Computed properties of MgZn3TeSe3 (Pm)

MgZn3TeSe3 was modelled from CdZn3Se4 (Pmm2; itself made from ZnSe by substitution) by replacing 25% of the Se by Te in an ordered pattern, then replacing Cd by Mg.

How was it computed?
Our DFT code relaxed the cell in HSE06, with our DFT code's soft PAW datasets, plane waves to 420 eV, Gaussian smearing of 0.02 eV, and energies, forces and stresses corrected to twice the k-points along each axis by r2SCAN's change. A copy was also relaxed with r2SCAN (our DFT code) and the machine-learned potential PET-MAD-S 1.6.

Computing times, on virtual CPUs of a shared AMD EPYC server
Method | k-points | One run
HSE06 (our DFT code) | 4×2×3 | 2.1 min on 1 CPU
r2SCAN (our DFT code) | 6×3×5 | 92 s on 1 CPU
rSCAN (VASP) | 6×3×5 | not given
PET-MAD-S 1.6 | n/a | under 1 s on 1 CPU
One run is the wall time to compute the 8-atom cell from scratch, at fixed geometry with those k-points, plus any analysis of its bands, orbitals and charges, which differs between methods. Semilocal runs correct the energies, forces and stresses of HSE06 (our DFT code) for a coarse k-mesh, and a single run's time leaves them out.

Spin-orbit coupling is left out of the properties listed below, though the crystal holds Te. The HSE06 k-mesh is coarse, which can put its gap about 0.05 eV off.

Where are the atoms?
The crystal is monoclinic, Pm (No. 6), with a = 5.875 Å, b = 4.161 Å, c = 8.316 Å, β = 90.1°. Its sites are Zn 1a (0.994, 0, 0.012), 1b (0.493, 1/2, 0.245), 1b (0.526, 1/2, 0.757); Te 1a (0.255, 0, 0.756); Se 1a (0.258, 0, 0.244), 1b (0.756, 1/2, 0.009), 1b (0.732, 1/2, 0.493); Mg 1a (0.985, 0, 0.484).

What does the calculation predict?
Property | HSE06 | r2SCAN | PET-MAD-S 1.6
Band gap (eV) | 2.10 | 1.70 | n/a
Formation energy (eV/atom) | −0.914 | −0.897 | −0.921
Volume per atom (Å³) | 25.41 | 25.07 | 25.04
Bulk modulus (GPa) | n/a | n/a | 53
Harmonic-mean electron mass (m_e) | n/a | 0.146 | n/a
Shear modulus (GPa) | n/a | n/a | 24

In HSE06 the gap is nearly direct. PBEsol in our DFT code disagrees on the band gap, giving 1.11 eV.

What is known of its stability?
At 0 K, HSE06 finds no imaginary vibration at the zone centre.